Relaxed structures: MnS2

In MnS2, the spins of the Mn atoms were started parallel, alternating in sign from one plane of Mn to the next, or absent. The atoms, the lattice and the sizes of the moments relaxed in each state.

MnS2 (Fd-3m), spins ferromagnetic, relaxed in PBEsol (VASP):
{"group": "Fd-3m", "origin": 2, "cell": {"a": 9.343}, "sites": [["Mn", "16d", 0, 0, 0.5], ["S", "32e", 0.0037, 0.0037, 0.7463]]}

MnS2 (started in Fd-3m), spins alternating (001) planes, relaxed in PBEsol (VASP):
{"group": "I4_1/amd", "origin": 2, "cell": {"a": 6.575, "c": 9.248}, "sites": [["Mn", "8c", 0, 0, 0], ["S", "16h", 0, 0.0046, 0.7514]]}

MnS2 (Fd-3m), no spin, relaxed in PBEsol (VASP):
{"group": "Fd-3m", "origin": 2, "cell": {"a": 8.917}, "sites": [["Mn", "16d", 0, 0, 0.5], ["S", "32e", 0.0025, 0.0025, 0.2475]]}
